Relaxed structures: Nb2MoRu

In Nb2MoRu, every Ru atom was replaced by Al, Ni or Ir. Each began in the structure of Nb2MoRu, and the atoms and the lattice relaxed within its symmetry.

Nb2MoRu (Fm-3m), relaxed in PBEsol (VASP):
{"group": "Fm-3m", "cell": {"a": 6.324}, "sites": [["Mo", "4a", 0, 0, 0], ["Nb", "8c", 0.25, 0.25, 0.25], ["Ru", "4b", 0, 0, 0.5]]}

Nb2MoRu (Fm-3m), relaxed in SOGGA11 (VASP):
{"group": "Fm-3m", "cell": {"a": 6.355}, "sites": [["Mo", "4a", 0, 0, 0], ["Nb", "8c", 0.25, 0.25, 0.25], ["Ru", "4b", 0, 0, 0.5]]}

Nb2MoRu (Fm-3m), relaxed in LDA (GPAW):
{"group": "Fm-3m", "cell": {"a": 6.277}, "sites": [["Mo", "4a", 0, 0, 0], ["Nb", "8c", 0.25, 0.25, 0.25], ["Ru", "4b", 0, 0, 0.5]]}

Nb2MoRu (Fm-3m), relaxed in HSE06 (our DFT code):
{"group": "Fm-3m", "cell": {"a": 6.343}, "sites": [["Mo", "4a", 0, 0, 0], ["Nb", "8c", 0.25, 0.25, 0.25], ["Ru", "4b", 0, 0, 0.5]]}

Nb2MoAl (Fm-3m), relaxed in SOGGA11 (VASP):
{"group": "Fm-3m", "cell": {"a": 6.445}, "sites": [["Al", "4b", 0, 0, 0.5], ["Mo", "4a", 0, 0, 0], ["Nb", "8c", 0.25, 0.25, 0.25]]}

Nb2MoNi (Fm-3m), relaxed in SOGGA11 (VASP):
{"group": "Fm-3m", "cell": {"a": 6.321}, "sites": [["Mo", "4a", 0, 0, 0], ["Nb", "8c", 0.25, 0.25, 0.25], ["Ni", "4b", 0, 0, 0.5]]}

Nb2MoNi (Fm-3m), relaxed in HSE06 (our DFT code) (doubtful: a missing or small moment may come from starting with too little spin, or none):
{"group": "Fm-3m", "cell": {"a": 6.278}, "sites": [["Mo", "4a", 0, 0, 0], ["Nb", "8c", 0.25, 0.25, 0.25], ["Ni", "4b", 0, 0, 0.5]]}

Nb2MoIr (Fm-3m), relaxed in PBEsol (VASP):
{"group": "Fm-3m", "cell": {"a": 6.348}, "sites": [["Ir", "4b", 0, 0, 0.5], ["Mo", "4a", 0, 0, 0], ["Nb", "8c", 0.25, 0.25, 0.25]]}

Nb2MoIr (Fm-3m), relaxed in SOGGA11 (VASP):
{"group": "Fm-3m", "cell": {"a": 6.381}, "sites": [["Ir", "4b", 0, 0, 0.5], ["Mo", "4a", 0, 0, 0], ["Nb", "8c", 0.25, 0.25, 0.25]]}

Nb2MoIr (Fm-3m), relaxed in LDA (GPAW):
{"group": "Fm-3m", "cell": {"a": 6.302}, "sites": [["Ir", "4b", 0, 0, 0.5], ["Mo", "4a", 0, 0, 0], ["Nb", "8c", 0.25, 0.25, 0.25]]}

Nb2MoIr (Fm-3m), relaxed in HSE06 (our DFT code):
{"group": "Fm-3m", "cell": {"a": 6.364}, "sites": [["Ir", "4b", 0, 0, 0.5], ["Mo", "4a", 0, 0, 0], ["Nb", "8c", 0.25, 0.25, 0.25]]}

Nb2MoNi (Fm-3m), held on the lattice of Nb2MoRu, spin-polarized, relaxed in PBEsol (VASP):
{"group": "Fm-3m", "cell": {"a": 6.324}, "sites": [["Mo", "4a", 0, 0, 0], ["Nb", "8c", 0.25, 0.25, 0.25], ["Ni", "4b", 0, 0, 0.5]]}

Nb2MoNi (Fm-3m), held on the lattice of Nb2MoRu, spin-polarized, relaxed in SOGGA11 (VASP):
{"group": "Fm-3m", "cell": {"a": 6.355}, "sites": [["Mo", "4a", 0, 0, 0], ["Nb", "8c", 0.25, 0.25, 0.25], ["Ni", "4b", 0, 0, 0.5]]}

Nb2MoNi (Fm-3m), held on the lattice of Nb2MoRu, spin-polarized, relaxed in r2SCAN (our DFT code) (doubtful):
{"group": "Fm-3m", "cell": {"a": 6.373}, "sites": [["Mo", "4a", 0, 0, 0], ["Nb", "8c", 0.25, 0.25, 0.25], ["Ni", "4b", 0, 0, 0.5]]}

Nb2MoNi (Fm-3m), held on the lattice of Nb2MoRu, spin-polarized, relaxed in HSE06 (our DFT code) (doubtful):
{"group": "Fm-3m", "cell": {"a": 6.343}, "sites": [["Mo", "4a", 0, 0, 0], ["Nb", "8c", 0.25, 0.25, 0.25], ["Ni", "4b", 0, 0, 0.5]]}
